Crystal record: ScAgS2 (C2)

The starting structure is a calculated one from the Alexandria database (agm003138732).

How was it computed?
r2SCAN: meta-GGA DFT (VASP), gave the structure
HSE06: hybrid DFT (VASP), at the r2SCAN geometry

Computing times, on virtual CPUs of a shared Intel Xeon server
Method | k-points | One run
r2SCAN (VASP) | 13×13×7 | 4.3 min on 2 CPUs
mBJ (VASP) | 13×13×7 | 23 min on 1 CPU
TASK (VASP) | 13×13×7 | 5.4 min on 1 CPU
r2SCANh (VASP) | 7×7×4 | 3.7 min on 16 CPUs
HSE06 (VASP) | 7×7×4 | 6.1 min on 16 CPUs
One run is the wall time to compute the 4-atom cell from scratch, at fixed geometry with those k-points, plus any analysis of its bands, orbitals and charges, which differs between methods.

The formation energy's elemental references include the S8 molecule. A mobility here is the drift mobility that phonons alone allow, with no impurities, defects or alloy disorder; a Hall mobility can be 0.6 to 2 times that. It is from the Boltzmann equation at the r2SCAN geometry, with bands fitted to a separate HSE06 run and spin–orbit coupling added. The phonons and couplings are PBEsol's, as the program for them takes no meta-GGA. The phonons are adjusted to match the speeds of sound and zone-centre vibrations of r2SCAN (VASP), and PBEsol's permittivity is lowered by a rule tuned to measured ones. In tests with r2SCAN the mobility was 0.7 to 1.2 times the highest measured one for the purest crystals (Si, Ge, GaAs and InP). Across 33 crystals this ratio was typically 1.3, as it was with PBEsol, and between 0.8 and 5 in four cases out of five. A change of under about 10% can be numerical.

What does the calculation predict?
Property | Method and value
Band gap (eV) | r2SCAN gives 1.24, HSE06 gives 1.93
Formation energy (eV/atom) | r2SCAN gives −1.437
Volume per atom (Å³) | r2SCAN gives 19.83
Electron mobility at 300 K (mean over directions), in cm²/(V s) | r2SCAN gives 39.9

In r2SCAN the gap is indirect; the valence edge is mainly S p and Ag d; the conduction edge is mainly Sc d.

What is known of its stability?
At 0 K, r2SCAN finds no imaginary vibration at the zone centre.

Where are the atoms?
The crystal is monoclinic (C2). Its primitive cell in extended XYZ format, in Å:
4
Lattice="3.2311 -1.8973 -0.0076 3.2311 1.8973 -0.0076 -0.8925 0 6.4705" pbc="T T T"
S 3.846 0.693 4.649
S 1.724 0.693 1.806
Sc 2.785 -1.187 3.228
Ag 3.231 1.876 -0.008